Relaxed structures: TeSe

Films of TeSe were cut with (001), (010) or (100) faces. Each has the bulk's composition, and bare surfaces. The in-plane lattice was held at the bulk's, and all atoms relaxed.

The (001) surface of TeSe (P212121), 11.0 Å film, relaxed in PBEsol:
16
Lattice="6.5684 0 0 0 6.3028 0 0 0 22.9768" pbc="T T F"
Se 2.905 3.23 5.967
Te 5.562 3.683 6.623
Se 1.775 0.363 7.328
Te 1.773 4.184 7.959
Te 4.774 1.406 8.847
Se 4.888 4.597 8.859
Te 0.992 1.129 9.767
Se 3.603 0.422 10.926
Se 0.319 2.729 12.051
Te 4.276 2.022 13.21
Te 1.49 1.745 14.13
Se 1.604 4.857 14.118
Te 5.057 5.27 15.018
Se 5.06 2.788 15.648
Te 2.278 5.771 16.354
Se 6.19 6.224 17.01

The (010) surface of TeSe (P212121), 9.9 Å film, relaxed in PBEsol:
24
Lattice="6.3028 0 0 0 11.0118 0 0 0 21.4737" pbc="T T F"
Se 2.837 3.881 6.975
Se 5.338 5.036 7.114
Te 5.087 8.965 7.076
Te 0.353 2.85 7.48
Te 2.227 6.465 7.508
Se 2.686 9.44 7.934
Te 3.194 1.274 8.068
Se 6.184 10.557 8.665
Se 4.044 6.211 9.385
Se 0.316 7.229 10.111
Te 0.505 3.939 10.324
Te 3.529 2.569 10.61
Te 2.774 8.075 10.863
Te 5.798 9.445 11.15
Se 5.987 1.723 11.363
Se 2.258 0.705 12.089
Se 0.118 5.051 12.809
Te 3.108 6.779 13.405
Se 3.617 3.934 13.539
Te 4.075 0.959 13.966
Te 5.949 8.356 13.994
Te 1.215 3.459 14.397
Se 0.965 10.542 14.359
Se 3.466 9.387 14.499

The (100) surface of TeSe (P212121), 9.5 Å film, relaxed in PBEsol:
24
Lattice="6.5684 0 0 0 11.0118 0 0 0 20.9887" pbc="T T F"
Se 0.696 6.864 6.679
Te 1.83 2.153 6.827
Te 5.581 1.131 6.906
Se 4.169 4.557 7.156
Se 3.074 0.014 7.401
Te 4.865 6.967 7.587
Se 6.566 9.844 8.282
Te 1.7 7.735 8.924
Te 5.001 3.037 9.122
Te 1.219 4.098 9.443
Se 2.698 0.694 10.059
Se 3.76 5.127 10.536
Se 6.092 10.633 10.453
Se 0.586 6.2 10.93
Te 2.066 9.604 11.545
Te 4.852 8.543 11.866
Te 1.584 2.229 12.064
Se 3.287 4.338 12.707
Te 4.987 1.461 13.401
Se 0.211 5.52 13.587
Se 5.684 10.063 13.833
Te 4.272 6.636 14.083
Te 1.455 7.658 14.161
Se 2.589 1.358 14.31
